Relaxed structures: Sr4Ca3

Films of Sr4Ca3 were cut with (110) or (101) faces. Each has the bulk's composition, and bare surfaces. Indices refer to the conventional cell of the ordered crystal (I4/mmm). On the cubic axes of the simpler crystal in which Ca and Sr aren't told apart, (110) is of the type {110} and (101) is of the type {710}. The in-plane lattice was held at the bulk's, and all atoms relaxed.

Sr4Ca3 (I4/mmm), relaxed in PBEsol:
{"group": "I4/mmm", "cell": {"a": 4.572, "c": 31.093}, "sites": [["Ca", "2a", 0, 0, 0], ["Ca", "4e", 0, 0, 0.2812], ["Sr", "4e", 0, 0, 0.1484], ["Sr", "4e", 0, 0, 0.4296]]}

The (110) surface of Sr4Ca3 (I4/mmm), 9.7 Å film, relaxed in r2SCAN:
21
Lattice="16.2717 -0.011 0 -1.3564 6.5151 0 0 0 19.4698" pbc="T T F"
Sr 2.192 0.456 6.517
Sr 10.982 2.287 6.461
Sr 3.933 4.218 6.461
Sr 12.723 6.048 6.517
Ca 6.807 1.417 6.619
Ca 8.108 5.087 6.619
Ca -0.678 3.258 6.665
Ca 0 0 9.735
Sr 4.59 0.956 9.735
Ca 8.824 1.837 9.735
Sr 13.347 2.779 9.735
Sr 1.568 3.725 9.735
Ca 6.091 4.667 9.735
Sr 10.325 5.548 9.735
Ca -0.678 3.258 12.804
Ca 6.807 1.417 12.851
Ca 8.108 5.087 12.851
Sr 2.192 0.456 12.953
Sr 10.982 2.287 13.009
Sr 3.933 4.218 13.009
Sr 12.723 6.048 12.953

The (110) surface of Sr4Ca3 (I4/mmm), 9.7 Å film, relaxed in PBEsol:
21
Lattice="15.8771 0.003 0 -1.318 6.3307 0 0 0 19.4698" pbc="T T F"
Sr 10.734 2.235 6.549
Sr 3.825 4.099 6.549
Sr 2.139 0.445 6.575
Sr 12.42 5.888 6.575
Ca 6.634 1.381 6.724
Ca -0.659 3.165 6.711
Ca 7.925 4.952 6.724
Ca 0 0 9.735
Sr 4.442 0.925 9.735
Ca 8.634 1.798 9.735
Sr 13.034 2.714 9.735
Sr 1.525 3.62 9.735
Ca 5.925 4.536 9.735
Sr 10.117 5.409 9.735
Ca 6.634 1.381 12.746
Ca 7.925 4.952 12.746
Ca -0.659 3.165 12.758
Sr 2.139 0.445 12.895
Sr 10.734 2.235 12.92
Sr 3.825 4.099 12.92
Sr 12.42 5.888 12.895

The (101) surface of Sr4Ca3 (I4/mmm), 9.1 Å film, relaxed in r2SCAN:
14
Lattice="16.2717 -0.0077 0 -0.6782 4.6565 0 0 0 21.4153" pbc="T T F"
Sr 13.79 2.009 6.451
Ca 9.466 1.379 7.126
Sr 5.215 0.76 7.727
Ca 0.827 0.121 8.185
Sr 11.596 4.067 9.199
Ca 7.504 3.471 9.703
Sr 2.787 2.784 10.578
Sr 14.835 2.161 10.838
Ca 10.117 1.474 11.712
Sr 6.025 0.878 12.217
Ca 1.201 0.175 13.23
Sr 12.406 4.185 13.688
Ca 8.155 3.565 14.289
Sr 3.831 2.936 14.964

The (101) surface of Sr4Ca3 (I4/mmm), 9.1 Å film, relaxed in PBEsol:
14
Lattice="15.8771 0.0021 0 -0.659 4.5247 0 0 0 21.4153" pbc="T T F"
Sr 13.466 1.961 6.543
Ca 9.247 1.347 7.193
Sr 5.081 0.74 7.799
Ca 0.821 0.12 8.254
Sr 11.32 3.959 9.232
Ca 7.326 3.377 9.732
Sr 2.734 2.709 10.595
Sr 14.463 2.107 10.82
Ca 9.871 1.438 11.683
Sr 5.877 0.856 12.183
Ca 1.158 0.169 13.161
Sr 12.116 4.075 13.617
Ca 7.95 3.468 14.223
Sr 3.731 2.854 14.872
